Orthorhombic Tm9Co5Si8 from first principles

The starting structure is that of Sc9Ni5Ge8 (Immm), with Sc replaced by Tm, Ni replaced by Co, and Ge replaced by Si.

Method
VASP relaxed the atoms and the lattice in PBE, with PBE PAW potentials (Si, Co, Tm_3), a 520 eV cutoff, Gaussian smearing of 0.1 eV and 6×6×6 k-points along the computed cell's own vectors. The spins are collinear and spin–orbit coupling is left out, so no moment has an orbital part. An atom's moment is the part within a sphere round it, so the atoms' moments needn't add up to the cell's. In a test, a search of spin orders like the one below ended with antiparallel spins for three in four known antiferromagnets, and with parallel ones for seven in eight ferromagnets.

Computing times, on virtual CPUs of a shared Intel Xeon server
Method | k-points | Work | Runs | Total CPU time
PBE (VASP) | 6×6×6 | 1 cell of 22 atoms, relaxed | 5 | 17 h
A total includes any relaxation, mostly from another method's geometry, and further runs for band edges, spin states, other properties or references, whose cells and meshes can differ.

The 4f electrons of Tm are frozen in the core, as in Tm³⁺, so no computed moment includes theirs. By Hund's rules the free ion has 7 μB, from spin and orbit together, and a crystal's field can lower that. The PBE formation energy is against the pure elements, each relaxed by the same method, and has no fitted corrections. In a test on known compounds, such values lay typically 0.05 eV per atom from measured enthalpies, and over 0.18 in one case of ten. It doesn't show whether the crystal is stable against other compounds.

Results
Net spin moment of the 22-atom cell, without the 4f electrons of Tm: PBE gives 0.58 μB
Formation energy: PBE gives −0.727 eV/atom
Volume: PBE gives 18.06 Å³ per atom

In PBE the state given has parallel spins, and no gap or one of under 0.1 eV. Its spins started with sizes of 2.5 μB on Co. The crystal was first relaxed from a start with parallel spins, and two other patterns of signs were then tried at that geometry. The first state is the one given. The nearest other had no atom with a moment of 0.1 μB or more, with a net moment of 0.04 μB for this cell, and lay 1 meV per atom of Co above it. So small a difference leaves the true order open. The relaxation kept the symmetry of the atoms and their starting spins. Any distortions of under 0.02 Å were then averaged out.

Structure
The crystal is orthorhombic, Immm (No. 71), with a = 4.067 Å, b = 8.905 Å, c = 21.938 Å. These and the sites are of the conventional cell, and the computed one has 22 atoms.

Element | Site | Position | Spin moment in PBE, without the 4f electrons of Tm (μB)
Si | 8l | 0, 0.3531, 0.2995 | 0.00
Si | 4g | 0, 0.1506, 0 | 0.00
Si | 4j | 0, 1/2, 0.1347 | 0.00
Co | 8l | 0, 0.2656, 0.1979 | 0.19
Co | 2b | 1/2, 0, 0 | −0.02
Tm | 8l | 0, 0.2084, 0.4143 | −0.02
Tm | 4i | 0, 0, 0.2770 | 0.00
Tm | 4i | 0, 0, 0.1195 | 0.00
Tm | 2d | 0, 1/2, 0 | −0.05